Crystal record: LiCu2H6 (P321)

This crystal was built from LiAg2F6 (P321) by replacing F by H, then replacing Ag by Cu.

We optimised the atoms and lattice with plane-wave PBEsol in VASP, keeping the symmetry. For comparison we relaxed it with the machine-learned potential PET-OMat-S.

Computing times, on virtual CPUs of a shared server
Method | k-points | One run
PBEsol (VASP) | 9×9×8 | 57 s on 1 CPU
PET-OMat-S | n/a | under 1 s on 1 CPU
One run is the wall time to compute the 9-atom cell from scratch, at fixed geometry with those k-points, plus any analysis of its bands, orbitals and charges, which differs between methods.

The density of states is a broadened average over interpolated bands, and can be 20% or more from the value at the Fermi level itself.

data_LiCu2H6
_symmetry_space_group_name_H-M 'P321'
_symmetry_Int_Tables_number 150
_cell_length_a 4.268
_cell_length_b 4.268
_cell_length_c 3.951
_cell_angle_alpha 90
_cell_angle_beta 90
_cell_angle_gamma 120
loop_
_atom_site_label
_atom_site_fract_x
_atom_site_fract_y
_atom_site_fract_z
Li1 0 0 0
H1 0 0.5275 0
H2 0 0.3363 0.5
Cu1 0.3333 0.6667 0.2836

Property | Method and value
Formation energy (eV/atom) | PBEsol gives 0.127, PET-OMat-S gives 0.173
Volume per atom (Å³) | PBEsol gives 6.92, PET-OMat-S gives 7.09
Bulk modulus (GPa) | PET-OMat-S gives 60
Density of states at E_F (states/eV per atom) | PBEsol gives 0.12

It has no band gap in PBEsol, and the states at the Fermi level are mainly Cu d and H s.

At 0 K, PET-OMat-S finds no imaginary vibration in a supercell of 72 atoms. In PBEsol it is unstable against its elements.